Tetragonal MgO10 from first principles

This crystal was derived from BaO10 (P4/mmm) by replacing Ba by Ca, then replacing Ca by Mg.

How was it computed?
VASP relaxed the cell in rev-vdW-DF2, with PBE PAW potentials (O, Mg), a 520 eV cutoff, Gaussian smearing of 0.1 eV. A copy was also relaxed with r2SCAN+D3(BJ) (VASP) and LDA (Quantum ESPRESSO).

Computing times, on virtual CPUs of a shared Intel Xeon server
Method | k-points | One run
rev-vdW-DF2 (VASP) | 6×6×6 | not given
LDA (Quantum ESPRESSO) | 6×6×6 | 1.8 min on 2 CPUs
r2SCAN+D3(BJ) (VASP) | 6×6×6 | not given
r2SCAN-L (VASP) | 6×6×6 | not given
One run is the wall time to compute the 11-atom cell from scratch, at fixed geometry with those k-points, plus any analysis of its bands, orbitals and charges, which differs between methods.

Optical values are for the mean permittivity over polarisations, from direct transitions, broadened by 0.1 eV or more, and lack excitons, local fields and phonons. They have a k-mesh of their own (14×14×14), which can leave them a few per cent off. Free electrons have Gaussian fillings of 0.2 eV here, and an assumed damping of 0.1 eV. In tests on known metals, the reflectance of orange or red light was typically 5 points off, but up to 30 in coloured ones such as copper and gold. A good reflector's index mostly follows from the damping, and can be several times off.

Where are the atoms?
The crystal is tetragonal (P4/mmm). Its primitive cell in POSCAR format:
MgO10
1.0
4.9453 0 0
0 4.9453 0
0 0 4.8122
O Mg
10 1
Direct
0.5 0.5 0.1285
0.5 0.5 0.8715
0.3716 0 0.2556
0.6284 0 0.7444
0 0.3716 0.2556
0 0.6284 0.7444
0.6284 0 0.2556
0.3716 0 0.7444
0 0.6284 0.2556
0 0.3716 0.7444
0 0 0

What does the calculation predict?
Formation energy (eV/atom): rev-vdW-DF2 gives −0.251, r2SCAN+D3(BJ) gives −0.044, LDA gives −0.426
Volume per atom (Å³): rev-vdW-DF2 gives 10.70, r2SCAN+D3(BJ) gives 10.44, LDA gives 9.86
Reflectance at 589 nm (%): rev-vdW-DF2 gives 94.7, r2SCAN+D3(BJ) gives 94.4
Refractive index at 589 nm: rev-vdW-DF2 gives 0.06, r2SCAN+D3(BJ) gives 0.08

It has no band gap in rev-vdW-DF2, and the states at the Fermi level are mainly O p. The hybrid HSE06+D3(BJ) in the program VASP has no result, as it failed a test of convergence.

What is known of its stability?
At 0 K, local-orbital vdW-DF-C09 in the program SIESTA finds it unstable, with imaginary vibration at the zone centre (down to 265i cm⁻¹).